Relaxed structures: LiTaO3

In LiTaO3, one Ta atom in 8 was replaced by Cd, In or Pb. All runs used one cell of 40 atoms, in which the atoms and the lattice relaxed.

LiTaO3 (R3c), relaxed in r2SCAN+rVV10:
{"group": "R3c", "cell": {"a": 5.116, "c": 13.765}, "sites": [["Li", "6a", 0, 0, 0.0028], ["O", "18b", 0.045, 0.3443, 0.2883], ["Ta", "6a", 0, 0, 0.2194]]}

Cd substituting for Ta in LiTaO3 (R3c), 1 in 8, spin-polarized, relaxed in r2SCAN:
{"group": "R3", "cell": {"a": 10.298, "c": 13.927}, "sites": [["Cd", "3a", 0, 0, 0.7862], ["Li", "3a", 0, 0, 0.496], ["Li", "3a", 0, 0, 0.9907], ["Li", "9b", 0.0025, 0.4999, 0.9972], ["Li", "9b", 0.0027, 0.5026, 0.4947], ["O", "9b", 0.0008, 0.6883, 0.541], ["O", "9b", 0.0212, 0.8335, 0.7124], ["O", "9b", 0.0217, 0.3517, 0.7125], ["O", "9b", 0.0278, 0.1732, 0.2108], ["O", "9b", 0.1452, 0.6728, 0.7118], ["O", "9b", 0.153, 0.4779, 0.2131], ["O", "9b", 0.1608, 0.1413, 0.3769], ["O", "9b", 0.164, 0.0078, 0.887], ["Ta", "3a", 0, 0, 0.279], ["Ta", "9b", 0.0023, 0.4992, 0.2796], ["Ta", "9b", 0.1659, 0.8311, 0.1134]]}

Cd substituting for Ta in LiTaO3 (R3c), 1 in 8, spin-polarized, relaxed in PBEsol:
{"group": "R3", "cell": {"a": 10.311, "c": 13.832}, "sites": [["Cd", "3a", 0, 0, 0.7869], ["Li", "3a", 0, 0, 0.4973], ["Li", "3a", 0, 0, 0.9924], ["Li", "9b", 0.0018, 0.4997, 0.9991], ["Li", "9b", 0.0029, 0.5031, 0.4959], ["O", "9b", 0.0214, 0.6674, 0.2079], ["O", "9b", 0.022, 0.8374, 0.7106], ["O", "9b", 0.0229, 0.3529, 0.7109], ["O", "9b", 0.0273, 0.1729, 0.2105], ["O", "9b", 0.1463, 0.6717, 0.7111], ["O", "9b", 0.1512, 0.4766, 0.2118], ["O", "9b", 0.1611, 0.1411, 0.3767], ["O", "9b", 0.1646, 0.0104, 0.885], ["Ta", "3a", 0, 0, 0.2799], ["Ta", "9b", 0.0049, 0.502, 0.282], ["Ta", "9b", 0.1653, 0.8314, 0.114]]}

Cd substituting for Ta in LiTaO3 (R3c), 1 in 8, spin-polarized, relaxed in r2SCAN+rVV10:
{"group": "R3", "cell": {"a": 10.255, "c": 13.878}, "sites": [["Cd", "3a", 0, 0, 0.7862], ["Li", "3a", 0, 0, 0.4956], ["Li", "3a", 0, 0, 0.9912], ["Li", "9b", 0.0022, 0.5023, 0.4946], ["Li", "9b", 0.0024, 0.4998, 0.9969], ["O", "9b", 0.0201, 0.6668, 0.2081], ["O", "9b", 0.0202, 0.8328, 0.7126], ["O", "9b", 0.0206, 0.3503, 0.7123], ["O", "9b", 0.0261, 0.1733, 0.2108], ["O", "9b", 0.1469, 0.6729, 0.7118], ["O", "9b", 0.1542, 0.479, 0.213], ["O", "9b", 0.1605, 0.1425, 0.3769], ["O", "9b", 0.1638, 0.007, 0.8867], ["Ta", "3a", 0, 0, 0.279], ["Ta", "9b", 0.0025, 0.4994, 0.2798], ["Ta", "9b", 0.1659, 0.8312, 0.1135]]}

In substituting for Ta in LiTaO3 (R3c), 1 in 8, spin-polarized, relaxed in r2SCAN:
{"group": "R3", "cell": {"a": 10.282, "c": 14.004}, "sites": [["In", "3a", 0, 0, 0.7901], ["Li", "3a", 0, 0, 0.4977], ["Li", "3a", 0, 0, 0.9965], ["Li", "9b", 0.0027, 0.4984, 0.9961], ["Li", "9b", 0.1667, 0.3377, 0.8301], ["O", "9b", 0.0037, 0.6881, 0.5393], ["O", "9b", 0.0181, 0.8372, 0.7085], ["O", "9b", 0.0225, 0.3521, 0.7141], ["O", "9b", 0.0296, 0.1734, 0.2113], ["O", "9b", 0.1446, 0.6745, 0.7122], ["O", "9b", 0.1524, 0.4769, 0.2133], ["O", "9b", 0.1605, 0.1417, 0.3771], ["O", "9b", 0.1633, 0.0059, 0.8864], ["Ta", "3a", 0, 0, 0.2798], ["Ta", "9b", 0.1653, 0.3353, 0.6111], ["Ta", "9b", 0.167, 0.831, 0.1135]]}

In substituting for Ta in LiTaO3 (R3c), 1 in 8, spin-polarized, relaxed in PBEsol:
{"group": "R3", "cell": {"a": 10.294, "c": 13.931}, "sites": [["In", "3a", 0, 0, 0.7871], ["Li", "3a", 0, 0, 0.4965], ["Li", "3a", 0, 0, 0.9925], ["Li", "9b", 0.0005, 0.4998, 0.4959], ["Li", "9b", 0.0015, 0.5003, 0.9983], ["O", "9b", 0.0016, 0.6881, 0.5396], ["O", "9b", 0.0224, 0.3518, 0.7129], ["O", "9b", 0.0227, 0.8369, 0.7106], ["O", "9b", 0.0289, 0.1734, 0.2108], ["O", "9b", 0.145, 0.6721, 0.7112], ["O", "9b", 0.1522, 0.4771, 0.2125], ["O", "9b", 0.1607, 0.1408, 0.3767], ["O", "9b", 0.1632, 0.0083, 0.8868], ["Ta", "3a", 0, 0, 0.2801], ["Ta", "9b", 0.0011, 0.4994, 0.2796], ["Ta", "9b", 0.167, 0.832, 0.114]]}

In substituting for Ta in LiTaO3 (R3c), 1 in 8, spin-polarized, relaxed in r2SCAN+rVV10:
{"group": "R3", "cell": {"a": 10.241, "c": 13.957}, "sites": [["In", "3a", 0, 0, 0.7897], ["Li", "3a", 0, 0, 0.4973], ["Li", "3a", 0, 0, 0.9964], ["Li", "9b", 0.0028, 0.4987, 0.9956], ["Li", "9b", 0.1668, 0.3372, 0.8295], ["O", "9b", 0.0031, 0.6869, 0.5395], ["O", "9b", 0.0174, 0.8357, 0.7091], ["O", "9b", 0.0214, 0.3505, 0.7142], ["O", "9b", 0.0284, 0.1737, 0.2113], ["O", "9b", 0.1459, 0.6746, 0.7123], ["O", "9b", 0.1539, 0.4781, 0.2135], ["O", "9b", 0.1602, 0.1427, 0.377], ["O", "9b", 0.1629, 0.0047, 0.8866], ["Ta", "3a", 0, 0, 0.2798], ["Ta", "9b", 0.1652, 0.3353, 0.6113], ["Ta", "9b", 0.167, 0.8311, 0.1136]]}

In substituting for Ta in LiTaO3 (R3c), 1 in 8, spin-polarized, relaxed in HSE06:
{"group": "R3", "cell": {"a": 10.286, "c": 14.012}, "sites": [["In", "3a", 0, 0, 0.7918], ["Li", "3a", 0, 0, 0.5007], ["Li", "3a", 0, 0, 0.9999], ["Li", "9b", 0.003, 0.4973, 0.9956], ["Li", "9b", 0.1674, 0.3401, 0.8315], ["O", "9b", 0.0047, 0.6898, 0.5388], ["O", "9b", 0.0161, 0.8396, 0.7065], ["O", "9b", 0.0242, 0.3535, 0.7142], ["O", "9b", 0.0314, 0.1733, 0.2112], ["O", "9b", 0.1432, 0.6751, 0.712], ["O", "9b", 0.1506, 0.4751, 0.2129], ["O", "9b", 0.161, 0.1408, 0.3766], ["O", "9b", 0.1637, 0.0055, 0.8861], ["Ta", "3a", 0, 0, 0.2805], ["Ta", "9b", 0.1651, 0.3364, 0.611], ["Ta", "9b", 0.1663, 0.8306, 0.1136]]}

Pb substituting for Ta in LiTaO3 (R3c), 1 in 8, spin-polarized, relaxed in r2SCAN:
{"group": "R3", "cell": {"a": 10.313, "c": 13.927}, "sites": [["Li", "3a", 0, 0, 0.4959], ["Li", "3a", 0, 0, 0.9971], ["Li", "9b", 0.0039, 0.5008, 0.9974], ["Li", "9b", 0.168, 0.8316, 0.8299], ["O", "9b", 0.0198, 0.8339, 0.7096], ["O", "9b", 0.0208, 0.6674, 0.2074], ["O", "9b", 0.0234, 0.3509, 0.7132], ["O", "9b", 0.0277, 0.173, 0.2118], ["O", "9b", 0.1473, 0.6699, 0.7112], ["O", "9b", 0.1504, 0.4773, 0.2122], ["O", "9b", 0.1616, 0.1406, 0.3772], ["O", "9b", 0.1647, 0.0091, 0.8854], ["Pb", "3a", 0, 0, 0.7847], ["Ta", "3a", 0, 0, 0.2803], ["Ta", "9b", 0, 0.5001, 0.7798], ["Ta", "9b", 0.0032, 0.5024, 0.28]]}

Pb substituting for Ta in LiTaO3 (R3c), 1 in 8, spin-polarized, relaxed in PBEsol:
{"group": "R3", "cell": {"a": 10.324, "c": 13.892}, "sites": [["Li", "3a", 0, 0, 0.4965], ["Li", "3a", 0, 0, 0.9972], ["Li", "9b", 0.0041, 0.5008, 0.998], ["Li", "9b", 0.1678, 0.8314, 0.8301], ["O", "9b", 0.0197, 0.8335, 0.7092], ["O", "9b", 0.0214, 0.6676, 0.2069], ["O", "9b", 0.0243, 0.3512, 0.713], ["O", "9b", 0.0284, 0.173, 0.2116], ["O", "9b", 0.1469, 0.6694, 0.7106], ["O", "9b", 0.1496, 0.4763, 0.2118], ["O", "9b", 0.1616, 0.1397, 0.377], ["O", "9b", 0.1647, 0.0089, 0.8856], ["Pb", "3a", 0, 0, 0.7842], ["Ta", "3a", 0, 0, 0.2809], ["Ta", "9b", 0.0004, 0.5002, 0.7803], ["Ta", "9b", 0.0035, 0.5028, 0.2807]]}

Pb substituting for Ta in LiTaO3 (R3c), 1 in 8, spin-polarized, relaxed in r2SCAN+rVV10:
{"group": "R3", "cell": {"a": 10.27, "c": 13.886}, "sites": [["Li", "3a", 0, 0, 0.496], ["Li", "3a", 0, 0, 0.9971], ["Li", "9b", 0.0039, 0.5006, 0.9968], ["Li", "9b", 0.168, 0.8314, 0.8292], ["O", "9b", 0.0188, 0.8325, 0.71], ["O", "9b", 0.0198, 0.6678, 0.2076], ["O", "9b", 0.0224, 0.3494, 0.7134], ["O", "9b", 0.0266, 0.1733, 0.2118], ["O", "9b", 0.1487, 0.6703, 0.7113], ["O", "9b", 0.1519, 0.4782, 0.2125], ["O", "9b", 0.1613, 0.1417, 0.3773], ["O", "9b", 0.1643, 0.0078, 0.8855], ["Pb", "3a", 0, 0, 0.7845], ["Ta", "3a", 0, 0, 0.2803], ["Ta", "9b", 0, 0.4999, 0.7798], ["Ta", "9b", 0.0029, 0.5022, 0.28]]}
